Crystal record: Mn2Sn3Pb (Fmm2)

This crystal was modelled from MnSn2 (I4/mcm) by replacing 25% of the Sn by Pb in an ordered pattern.

How was it computed?
PBEsol: plane-wave DFT (VASP), gave the structure
MACE-MPA-0: machine-learned potential, relaxed for itself
r2SCAN: meta-GGA DFT (VASP), at the PBEsol geometry

Computing times, on virtual CPUs of a shared AMD EPYC server
Method | k-points | One run
PBEsol (VASP) | 9×9×9 | not given
r2SCAN (VASP) | 9×9×9 | not given
MACE-MPA-0 | n/a | under 1 s on 1 CPU
PBEsol+DMFT (w2dynamics) | 8×8×8 | 8.9 min on 8 CPUs
One run is the wall time to compute the 6-atom cell from scratch, at fixed geometry with those k-points, plus any analysis of its bands, orbitals and charges, which differs between methods. DMFT's k-points and times are for primitive cells, which can have fewer atoms, and one run covers its bands and all the iterations of its loop.

The formation energy's elemental references include antiferromagnetic fcc Mn. Bulk Mn2Sn3Pb was computed with parallel spins. At its relaxed geometry under PBEsol, one antiparallel start ends about 95 meV per magnetic atom higher, and no other order was tried.

What does the calculation predict?
Property | Method and value
Formation energy (eV/atom) | PBEsol gives 0.050, MACE-MPA-0 gives 0.061
Spin moment per atom (μB) | PBEsol gives 0.74, r2SCAN gives 0.95
Volume per atom (Å³) | PBEsol gives 19.52, MACE-MPA-0 gives 21.52
Bulk modulus (GPa) | MACE-MPA-0 gives 46

It has no band gap in PBEsol, and the states at the Fermi level are mainly Mn d. OFR2 in the program VASP has no result, as it failed a test of convergence. Dynamical mean-field theory (PBEsol+DMFT in w2dynamics; U = 6 eV and J = 0.76 eV on Mn d) describes the paramagnet at 600 K. Such results depend on U and J. The paramagnet is a bad metal, in which d electrons of Mn scatter too strongly to form quasiparticles, so it has no mass enhancement. It has unscreened d moments of up to 2.5 μB.

What is known of its stability?
At 0 K, MACE-MPA-0 finds no imaginary vibration in a supercell of 48 atoms. In PBEsol it is unstable against its elements.

Where are the atoms?
The crystal is orthorhombic (Fmm2). Its primitive cell in POSCAR format:
Mn2Sn3Pb
1.0
-3.316 3.316 2.6965
3.316 -3.316 2.6965
3.2741 3.2741 -2.6965
Mn Pb Sn
2 1 3
Direct
0.7528 0.7528 0.0057
0.2528 0.2528 0.0057
0.1618 0.6618 0.8236
0.8313 0.3313 0.1625
0.6662 0.8351 0.5012
0.3351 0.1662 0.5012